Monoclinic K2NaNi2O4 from first principles

The starting structure is that of K3Ni2O4 (Cmcm), with the K on one of its sites replaced by Na.

VASP relaxed the atoms and the lattice in PBE+U, with PBE PAW potentials (O, Na_pv, K_sv, Ni_pv), a 520 eV cutoff, Gaussian smearing of 0.05 eV, U = 6.2 eV on Ni d and 5×5×2 k-points along the computed cell's own vectors. r2SCAN was run once at that geometry, with no U, from the same starting spins. The spins are collinear and spin–orbit coupling is left out, so no moment has an orbital part. An atom's moment is the part within a sphere round it, so the atoms' moments needn't add up to the cell's. In a test, such moments on V to Ni lay typically 0.2 to 0.4 μB from measured ordered moments. In a test, a search of spin orders like the one below ended with antiparallel spins for three in four known antiferromagnets, and with parallel ones for seven in eight ferromagnets.

Computing times, on virtual CPUs of a shared server
Method | k-points | Work | Runs | Total CPU time
PBE+U (VASP) | 5×5×2 | 1 cell of 18 atoms, relaxed | 33 | 43 h
r2SCAN (VASP) | 5×5×2 | 1 cell of 18 atoms, fixed geometry | 1 | 2.4 h
A total includes any relaxation, mostly from another method's geometry, and further runs for band edges, spin states, other properties or references, whose cells and meshes can differ.

The atoms moved far, or the cell changed much in shape, as it relaxed. So its bonds may not be those of the starting structure. The PBE+U formation energy is against the pure elements, each relaxed by the same method but with no U on Ni. It includes the fitted corrections of Wang et al. (2021) that the Materials Project uses: −0.687 eV for each O and −2.541 eV for each Ni. In a test on known compounds, such values lay typically 0.05 eV per atom from measured enthalpies, and over 0.18 in one case of ten. It doesn't show whether the crystal is stable against other compounds.

The crystal is monoclinic (C2/c). Its 18-atom cell in JSON:
{"lattice_angstrom": [[2.9873, -4.6912, -0.034], [2.9873, 4.6912, -0.034], [-0.1248, 0.0, 10.9483]], "species": ["O", "O", "O", "O", "O", "O", "O", "O", "Na", "Na", "K", "K", "K", "K", "Ni", "Ni", "Ni", "Ni"], "fractional": [[0.3531, 0.2246, 0.6143], [0.3454, 0.2246, 0.8894], [0.7757, 0.6548, 0.609], [0.2269, 0.3507, 0.1143], [0.6495, 0.7733, 0.3841], [0.7757, 0.6471, 0.8841], [0.2269, 0.343, 0.3894], [0.6572, 0.7733, 0.109], [0.8915, 0.1087, 0.2492], [0.1111, 0.8891, 0.7492], [0.8438, 0.161, 0.5605], [0.1633, 0.8414, 0.0605], [0.1588, 0.8369, 0.4379], [0.8392, 0.1564, 0.9379], [0.5592, 0.4411, 0.7492], [0.5013, 0.4989, 0.4992], [0.5013, 0.4989, 0.9992], [0.4434, 0.5568, 0.2492]]}

Spin moments in μB, in the same order of atoms:
PBE+U: 0.02 0.07 0.07 0.02 0.02 0.02 0.07 0.07 0.00 0.00 0.00 0.00 0.00 0.00 1.72 1.06 1.06 1.72
r2SCAN: −0.03 0.12 0.12 −0.03 −0.03 −0.03 0.12 0.12 0.00 0.00 0.00 0.00 0.00 0.00 0.15 0.63 0.63 0.15

Net spin moment of the 18-atom cell: PBE+U gives 6.00 μB, r2SCAN gives 2.00 μB
Formation energy: PBE+U gives −1.319 eV/atom
Volume: PBE+U gives 17.05 Å³ per atom

In PBE+U the state given has parallel spins, and a gap at the computed k-points. Its spins started with sizes of 3 μB on Ni. The crystal was first relaxed from a start with parallel spins, and two other patterns of signs were then tried at that geometry. The first state was taken further. The nearest other had parallel spins, with a net moment of 2.00 μB for this cell, and lay 60 meV per atom of Ni above it. An order that wasn't tried may lie lower. The same was done from low starting moments on Ni, which ended 5 meV per atom higher, with up to 1.0 μB on Ni. While the symmetry was kept, the lowest of these states had partly filled d levels and no gap. So it was relaxed again with no symmetry, which lets the d orbitals fill otherwise. That lowered it by 20 meV per atom, and gave the structure and values here. The orders weren't compared again. Any distortions of under 0.02 Å were then averaged out. The crystal started in the space group Cmcm and ended in C2/c. That change may belong to this one state at 0 K, and need not be seen in a sample. r2SCAN reached another spin state than PBE+U did.